Mg4SSeTe2 (R3m)

This crystal was built from Cd4SSeTe2 (R3m; itself made from Cd4SeTe3 by substitution) by replacing Cd by Mg.

How was it computed?
VASP relaxed the cell in PBEsol, with PBE PAW potentials (Mg, S, Se, Te), a 450 eV cutoff, Gaussian smearing of 0.02 eV. A copy was also relaxed with the machine-learned potential PET-OMAD-S.

Computing times, on virtual CPUs of a shared server
Method | k-points | One run
PBEsol (VASP) | 7×7×7 | 2.8 min on 1 CPU
PET-OMAD-S | n/a | under 1 s on 1 CPU
One run is the wall time to compute the 8-atom cell from scratch, at fixed geometry with those k-points, plus any analysis of its bands, orbitals and charges, which differs between methods.

Spin-orbit coupling is left out of the properties listed below, though the crystal holds Te. The formation energy's elemental references include the S8 molecule.

Where are the atoms?
data_Mg4SSeTe2
_symmetry_space_group_name_H-M 'R3m'
_symmetry_Int_Tables_number 160
_cell_length_a 4.313
_cell_length_b 4.313
_cell_length_c 42.594
_cell_angle_alpha 90
_cell_angle_beta 90
_cell_angle_gamma 120
loop_
_atom_site_label
_atom_site_fract_x
_atom_site_fract_y
_atom_site_fract_z
S1 0 0 0.8101
Se1 0 0 0.0677
Mg1 0 0 0.0074
Mg2 0 0 0.7528
Mg3 0 0 0.4914
Mg4 0 0 0.2493
Te1 0 0 0.5567
Te2 0 0 0.3146

What does the calculation predict?
Band gap (eV): PBEsol gives 1.49
Formation energy (eV/atom): PBEsol gives −1.024, PET-OMAD-S gives −1.030
Volume per atom (Å³): PBEsol gives 28.58, PET-OMAD-S gives 28.56
Bulk modulus (GPa): PET-OMAD-S gives 41
Harmonic-mean electron mass (m_e): PBEsol gives 0.203
Harmonic-mean hole mass (m_e): PBEsol gives 0.48

In PBEsol the gap is direct; the valence edge is mainly Te p; the conduction edge is mainly Mg s, S s and Se s.

What is known of its stability?
At 0 K, PET-OMAD-S finds no imaginary vibration in a supercell of 32 atoms.